Pd3NiCu2B (Fd-3m)

The starting structure is that of Pd3Cu3B (Fd-3m), with the Cu on one of its sites replaced by Ni.

VASP relaxed the atoms and the lattice in PBE, with PBE PAW potentials (B, Ni_pv, Cu, Pd), a 520 eV cutoff, Gaussian smearing of 0.1 eV and 4×4×4 k-points along the computed cell's own vectors. The spins are collinear and spin–orbit coupling is left out, so no moment has an orbital part. An atom's moment is the part within a sphere round it, so the atoms' moments needn't add up to the cell's.

Computing times, on virtual CPUs of a shared Intel Xeon server
Method | k-points | Work | Runs | Total CPU time
PBE (VASP) | 4×4×4 | 1 cell of 28 atoms, relaxed | 4 | 10 h
A total includes any relaxation, mostly from another method's geometry, and further runs for band edges, spin states, other properties or references, whose cells and meshes can differ.

The PBE formation energy is against the pure elements, each relaxed by the same method, and has no fitted corrections. In a test on known compounds, such values lay typically 0.05 eV per atom from measured enthalpies, and over 0.18 in one case of ten. It doesn't show whether the crystal is stable against other compounds.

Net spin moment of the 28-atom cell: PBE gives 0.00 μB
Formation energy: PBE gives −0.145 eV/atom
Volume: PBE gives 12.54 Å³ per atom

In PBE the state given has no atom with a moment of 0.1 μB or more, and no gap or one of under 0.1 eV. Its spins started with sizes of 1.5 μB on Ni. The crystal was first relaxed from a start with parallel spins, and two other patterns of signs were then tried at that geometry. Both ended with much the same moments as the first. An order that wasn't tried may lie lower. The relaxation kept the symmetry of the atoms and their starting spins. Any distortions of under 0.02 Å were then averaged out.

The crystal is cubic (Fd-3m). Its 28-atom cell in POSCAR format:
Pd3NiCu2B
1.0
0 5.5988 5.5988
5.5988 0 5.5988
5.5988 5.5988 0
B Ni Cu Pd
4 4 8 12
Direct
0.125 0.125 0.125
0.625 0.125 0.125
0.125 0.125 0.625
0.125 0.625 0.125
0.625 0.625 0.625
0.125 0.625 0.625
0.625 0.625 0.125
0.625 0.125 0.625
0.8319 0.8319 0.8319
0.7457 0.4181 0.4181
0.8319 0.8319 0.5043
0.4181 0.7457 0.4181
0.5043 0.8319 0.8319
0.4181 0.4181 0.4181
0.8319 0.5043 0.8319
0.4181 0.4181 0.7457
0.4482 0.0518 0.0518
0.8018 0.1982 0.8018
0.0518 0.4482 0.4482
0.1982 0.8018 0.1982
0.0518 0.4482 0.0518
0.8018 0.8018 0.1982
0.4482 0.0518 0.4482
0.1982 0.1982 0.8018
0.8018 0.1982 0.1982
0.0518 0.0518 0.4482
0.1982 0.8018 0.8018
0.4482 0.4482 0.0518

Spin moments in μB, in the same order of atoms:
PBE: 0.00 0.00 0.00 0.00 0.00 0.00 0.00 0.00 0.00 0.00 0.00 0.00 0.00 0.00 0.00 0.00 0.00 0.00 0.00 0.00 0.00 0.00 0.00 0.00 0.00 0.00 0.00 0.00